Relaxed structures: YNiSb

In YNiSb, a fraction x of the Y atoms was replaced by Lu. Every composition used one cell of 12 atoms with 4 of these sites, and the atoms and the lattice relaxed.

YNiSb (F-43m), relaxed in r2SCAN+rVV10 (our DFT code):
{"group": "F-43m", "cell": {"a": 6.306}, "sites": [["Ni", "4c", 0.25, 0.25, 0.25], ["Sb", "4b", 0, 0, 0.5], ["Y", "4a", 0, 0, 0]]}

Y3LuNi4Sb4 (P-43m), relaxed in r2SCAN+rVV10 (our DFT code):
{"group": "P-43m", "cell": {"a": 6.28}, "sites": [["Lu", "1a", 0, 0, 0], ["Ni", "4e", 0.2475, 0.2475, 0.2475], ["Sb", "1b", 0.5, 0.5, 0.5], ["Sb", "3d", 0, 0, 0.5], ["Y", "3c", 0, 0.5, 0.5]]}

YLuNi2Sb2 (P-4m2), relaxed in r2SCAN (our DFT code):
{"group": "P-4m2", "cell": {"a": 4.44, "c": 6.279}, "sites": [["Lu", "1a", 0, 0, 0], ["Ni", "2g", 0, 0.5, 0.7547], ["Sb", "1b", 0.5, 0.5, 0], ["Sb", "1d", 0, 0, 0.5], ["Y", "1c", 0.5, 0.5, 0.5]]}

YLuNi2Sb2 (P-4m2), relaxed in LDA (VASP):
{"group": "P-4m2", "cell": {"a": 4.365, "c": 6.173}, "sites": [["Lu", "1a", 0, 0, 0], ["Ni", "2g", 0, 0.5, 0.7541], ["Sb", "1b", 0.5, 0.5, 0], ["Sb", "1d", 0, 0, 0.5], ["Y", "1c", 0.5, 0.5, 0.5]]}

YLuNi2Sb2 (P-4m2), relaxed in r2SCAN+rVV10 (our DFT code):
{"group": "P-4m2", "cell": {"a": 4.422, "c": 6.254}, "sites": [["Lu", "1a", 0, 0, 0], ["Ni", "2g", 0, 0.5, 0.7547], ["Sb", "1b", 0.5, 0.5, 0], ["Sb", "1d", 0, 0, 0.5], ["Y", "1c", 0.5, 0.5, 0.5]]}

YLu3Ni4Sb4 (P-43m), relaxed in r2SCAN+rVV10 (our DFT code):
{"group": "P-43m", "cell": {"a": 6.226}, "sites": [["Lu", "3d", 0, 0, 0.5], ["Ni", "4e", 0.2478, 0.2478, 0.7522], ["Sb", "1a", 0, 0, 0], ["Sb", "3c", 0, 0.5, 0.5], ["Y", "1b", 0.5, 0.5, 0.5]]}

LuNiSb (F-43m), relaxed in LDA (VASP):
{"group": "F-43m", "cell": {"a": 6.126}, "sites": [["Lu", "4a", 0, 0, 0], ["Ni", "4c", 0.25, 0.25, 0.25], ["Sb", "4b", 0, 0, 0.5]]}

LuNiSb (F-43m), relaxed in r2SCAN+rVV10 (our DFT code):
{"group": "F-43m", "cell": {"a": 6.199}, "sites": [["Lu", "4a", 0, 0, 0], ["Ni", "4c", 0.25, 0.25, 0.25], ["Sb", "4b", 0, 0, 0.5]]}
